Relaxed structures: RhB

In RhB, one B atom in 16 was replaced by C, P or S. All runs used one cell of 32 atoms, in which the atoms and the lattice relaxed.

C substituting for B in RhB (P63/mmc), 1 in 16, relaxed in PBEsol (VASP):
{"group": "P-3m1", "cell": {"a": 6.714, "c": 8.16}, "sites": [["B", "1b", 0, 0, 0.5], ["B", "2c", 0, 0, 0.2631], ["B", "3e", 0, 0.5, 0], ["B", "3f", 0, 0.5, 0.5], ["B", "6i", 0.0011, 0.5006, 0.248], ["C", "1a", 0, 0, 0], ["Rh", "2d", "1/3", "2/3", 0.3689], ["Rh", "2d", "1/3", "2/3", 0.8774], ["Rh", "6i", 0.1629, 0.3257, 0.1244], ["Rh", "6i", 0.168, 0.3361, 0.6239]]}

P substituting for B in RhB (P63/mmc), 1 in 16, relaxed in PBEsol (VASP):
{"group": "P-3m1", "cell": {"a": 6.818, "c": 8.096}, "sites": [["B", "1b", 0, 0, 0.5], ["B", "2c", 0, 0, 0.2684], ["B", "3e", 0, 0.5, 0], ["B", "3f", 0, 0.5, 0.5], ["B", "6i", 0.0018, 0.5009, 0.7462], ["P", "1a", 0, 0, 0], ["Rh", "2d", "1/3", "2/3", 0.3787], ["Rh", "2d", "1/3", "2/3", 0.8754], ["Rh", "6i", 0.1671, 0.3342, 0.6252], ["Rh", "6i", 0.1716, 0.3433, 0.1284]]}

S substituting for B in RhB (P63/mmc), 1 in 16, relaxed in PBEsol (VASP):
{"group": "P-3m1", "cell": {"a": 6.803, "c": 8.155}, "sites": [["B", "1b", 0, 0, 0.5], ["B", "2c", 0, 0, 0.2603], ["B", "3e", 0, 0.5, 0], ["B", "3f", 0, 0.5, 0.5], ["B", "6i", 0.0019, 0.5009, 0.746], ["Rh", "2d", "1/3", "2/3", 0.3807], ["Rh", "2d", "1/3", "2/3", 0.8759], ["Rh", "6i", 0.166, 0.332, 0.6249], ["Rh", "6i", 0.1746, 0.3492, 0.1335], ["S", "1a", 0, 0, 0]]}
